Relaxed structures: LiCo3C

In LiCo3C, the spins of the Co atoms were started parallel, alternating in sign from one plane of Co to the next, or absent. Indices refer to the conventional cell of the ordered crystal (Pm-3m). The atoms, the lattice and the sizes of the moments relaxed in each state.

LiCo3C (Pm-3m), spins ferromagnetic, relaxed in PBE (GPAW):
{"group": "Pm-3m", "cell": {"a": 3.734}, "sites": [["C", "1b", 0.5, 0.5, 0.5], ["Co", "3c", 0, 0.5, 0.5], ["Li", "1a", 0, 0, 0]]}

LiCo3C (Pm-3m), spins ferromagnetic, relaxed in PBEsol (VASP):
{"group": "Pm-3m", "cell": {"a": 3.678}, "sites": [["C", "1b", 0.5, 0.5, 0.5], ["Co", "3c", 0, 0.5, 0.5], ["Li", "1a", 0, 0, 0]]}

LiCo3C (Pm-3m), spins ferromagnetic, relaxed in MS2 (VASP) (doubtful):
{"group": "Pm-3m", "cell": {"a": 3.764}, "sites": [["C", "1b", 0.5, 0.5, 0.5], ["Co", "3c", 0, 0.5, 0.5], ["Li", "1a", 0, 0, 0]]}

LiCo3C (Pm-3m), no spin, relaxed in PBE (GPAW):
{"group": "Pm-3m", "cell": {"a": 3.723}, "sites": [["C", "1b", 0.5, 0.5, 0.5], ["Co", "3c", 0, 0.5, 0.5], ["Li", "1a", 0, 0, 0]]}

LiCo3C (Pm-3m), no spin, relaxed in PBEsol (VASP):
{"group": "Pm-3m", "cell": {"a": 3.668}, "sites": [["C", "1b", 0.5, 0.5, 0.5], ["Co", "3c", 0, 0.5, 0.5], ["Li", "1a", 0, 0, 0]]}

LiCo3C (Pm-3m), no spin, relaxed in MS2 (VASP):
{"group": "Pm-3m", "cell": {"a": 3.669}, "sites": [["C", "1b", 0.5, 0.5, 0.5], ["Co", "3c", 0, 0.5, 0.5], ["Li", "1a", 0, 0, 0]]}
